Relaxed structures: CdTe

Films of CdTe with (11-20) faces were cut to different thicknesses. Each has the bulk's composition, and bare surfaces. The in-plane lattice was held at the bulk's, and all atoms relaxed.

The (11-20) surface of CdTe (P63mc), 4.6 Å film, relaxed in PBEsol (GPAW):
8
Lattice="7.4921 0 0 0 7.9146 0 0 0 15.2925" pbc="T T F"
Te 2.672 1.269 6.255
Te 6.418 6.645 6.255
Cd 0.138 0.98 7.289
Cd 3.884 6.934 7.289
Cd 3.884 2.977 8.004
Cd 0.138 4.938 8.003
Te 6.418 2.688 9.037
Te 2.672 5.226 9.037

The (11-20) surface of CdTe (P63mc), 6.9 Å film, relaxed in PBEsol (GPAW):
12
Lattice="7.4921 0 0 0 7.9146 0 0 0 17.5851" pbc="T T F"
Te 2.767 1.487 6.327
Te 6.513 6.428 6.327
Cd 0.188 0.887 7.019
Cd 3.934 7.028 7.018
Cd 3.573 2.533 8.793
Te 6.437 2.648 8.793
Te 2.691 5.267 8.793
Cd 7.319 5.382 8.793
Cd 0.188 0.887 10.567
Cd 3.934 7.028 10.567
Te 2.767 1.487 11.258
Te 6.513 6.428 11.258

The (11-20) surface of CdTe (P63mc), 9.2 Å film, relaxed in PBEsol (GPAW):
16
Lattice="7.4921 0 0 0 7.9146 0 0 0 19.8776" pbc="T T F"
Te 2.779 1.432 6.295
Te 6.525 6.482 6.295
Cd 0.232 0.881 7.129
Cd 3.978 7.034 7.129
Cd 3.633 2.585 8.667
Cd 7.379 5.33 8.667
Te 6.467 2.65 8.853
Te 2.721 5.265 8.853
Te 2.721 1.308 11.025
Te 6.467 6.607 11.025
Cd 7.379 1.373 11.21
Cd 3.633 6.542 11.21
Cd 3.978 3.076 12.748
Cd 0.232 4.838 12.748
Te 6.525 2.525 13.583
Te 2.779 5.39 13.583
